Relaxed structures: K2TaRuO6

In K2TaRuO6, one Ta atom in 4 was replaced by Ti, Nb or Mo. All runs used one cell of 40 atoms, in which the atoms and the lattice relaxed.

Ti substituting for Ta in K2TaRuO6 (Fm-3m), 1 in 4, spin-polarized, not the ground state, relaxed in r2SCAN (VASP) (doubtful: the cells may be in different spin or electronic states, so their differences needn't come from the stated change):
{"group": "Pm-3m", "cell": {"a": 7.857}, "sites": [["K", "8g", 0.253, 0.253, 0.253], ["O", "6e", 0, 0, 0.2461], ["O", "6f", 0.2467, 0.5, 0.5], ["O", "12h", 0, 0.2517, 0.5], ["Ru", "1a", 0, 0, 0], ["Ru", "3c", 0, 0.5, 0.5], ["Ta", "3d", 0, 0, 0.5], ["Ti", "1b", 0.5, 0.5, 0.5]]}

Ti substituting for Ta in K2TaRuO6 (Fm-3m), 1 in 4, spin-polarized, not the ground state, relaxed in PBEsol (VASP) (doubtful):
{"group": "Pm-3m", "cell": {"a": 7.82}, "sites": [["K", "8g", 0.2524, 0.2524, 0.2524], ["O", "6e", 0, 0, 0.2466], ["O", "6f", 0.2462, 0.5, 0.5], ["O", "12h", 0, 0.2529, 0.5], ["Ru", "1a", 0, 0, 0], ["Ru", "3c", 0, 0.5, 0.5], ["Ta", "3d", 0, 0, 0.5], ["Ti", "1b", 0.5, 0.5, 0.5]]}

Nb substituting for Ta in K2TaRuO6 (Fm-3m), 1 in 4, spin-polarized, not the ground state, relaxed in r2SCAN (VASP):
{"group": "Pm-3m", "cell": {"a": 7.888}, "sites": [["K", "8g", 0.2503, 0.2503, 0.2503], ["Nb", "1b", 0.5, 0.5, 0.5], ["O", "6e", 0, 0, 0.2479], ["O", "6f", 0.2479, 0.5, 0.5], ["O", "12h", 0, 0.2521, 0.5], ["Ru", "1a", 0, 0, 0], ["Ru", "3c", 0, 0.5, 0.5], ["Ta", "3d", 0, 0, 0.5]]}

Nb substituting for Ta in K2TaRuO6 (Fm-3m), 1 in 4, spin-polarized, not the ground state, relaxed in PBEsol (VASP) (doubtful):
{"group": "Pm-3m", "cell": {"a": 7.842}, "sites": [["K", "8g", 0.2503, 0.2503, 0.2503], ["Nb", "1b", 0.5, 0.5, 0.5], ["O", "6e", 0, 0, 0.247], ["O", "6f", 0.2469, 0.5, 0.5], ["O", "12h", 0, 0.2529, 0.5], ["Ru", "1a", 0, 0, 0], ["Ru", "3c", 0, 0.5, 0.5], ["Ta", "3d", 0, 0, 0.5]]}

Mo substituting for Ta in K2TaRuO6 (Fm-3m), 1 in 4, spin-polarized, not the ground state, relaxed in PBEsol (VASP) (doubtful):
{"group": "Pm-3m", "cell": {"a": 7.828}, "sites": [["K", "8g", 0.2505, 0.2505, 0.2505], ["Mo", "1b", 0.5, 0.5, 0.5], ["O", "6e", 0, 0, 0.2471], ["O", "6f", 0.2525, 0.5, 0.5], ["O", "12h", 0, 0.253, 0.5], ["Ru", "1a", 0, 0, 0], ["Ru", "3c", 0, 0.5, 0.5], ["Ta", "3d", 0, 0, 0.5]]}
